Relaxed structures: LiF

In LiF, every Li atom was replaced by Na or K. Each began in the structure of LiF, and the atoms and the lattice relaxed within its symmetry.

LiF (Fm-3m), relaxed in PBE (GPAW):
{"group": "Fm-3m", "cell": {"a": 4.09}, "sites": [["F", "4b", 0, 0, 0.5], ["Li", "4a", 0, 0, 0]]}

LiF (Fm-3m), relaxed in rSCAN (GPAW):
{"group": "Fm-3m", "cell": {"a": 4.016}, "sites": [["F", "4b", 0, 0, 0.5], ["Li", "4a", 0, 0, 0]]}

KF (Fm-3m), relaxed in PBEsol (VASP):
{"group": "Fm-3m", "cell": {"a": 5.309}, "sites": [["F", "4b", 0, 0, 0.5], ["K", "4a", 0, 0, 0]]}

KF (Fm-3m), relaxed in rSCAN (GPAW):
{"group": "Fm-3m", "cell": {"a": 5.292}, "sites": [["F", "4b", 0, 0, 0.5], ["K", "4a", 0, 0, 0]]}
